Relaxed structures: SnPbSeTe

Superlattices of SnPbSeTe and SnPbSeS were built with (001) interfaces. Each has n planes of Te and then n of S, and n was varied. Indices refer to the conventional cell of the ordered crystal (P4/mmm). Each stands free: its atoms and lattice relaxed, so the two kinds of layer share one in-plane lattice. The two pure crystals are given unstrained, in the same structure.

SnPbSeTe (P4/mmm), unstable to distortion according to a learned potential, relaxed in PBE (GPAW):
{"group": "P4/mmm", "cell": {"a": 4.482, "c": 6.305}, "sites": [["Pb", "1d", 0.5, 0.5, 0.5], ["Se", "1c", 0.5, 0.5, 0], ["Sn", "1a", 0, 0, 0], ["Te", "1b", 0, 0, 0.5]]}

Sn2Pb2Se2TeS (P4/mmm), 2 + 2 superlattice, unstable to distortion according to a learned potential, relaxed in PBE (GPAW):
{"group": "P4/mmm", "cell": {"a": 4.374, "c": 24.681}, "sites": [["Pb", "2h", 0.5, 0.5, 0.1231], ["Pb", "2h", 0.5, 0.5, 0.3741], ["S", "2g", 0, 0, 0.1214], ["Se", "1c", 0.5, 0.5, 0], ["Se", "1d", 0.5, 0.5, 0.5], ["Se", "2h", 0.5, 0.5, 0.2451], ["Sn", "1a", 0, 0, 0], ["Sn", "1b", 0, 0, 0.5], ["Sn", "2g", 0, 0, 0.239], ["Te", "2g", 0, 0, 0.3702]]}
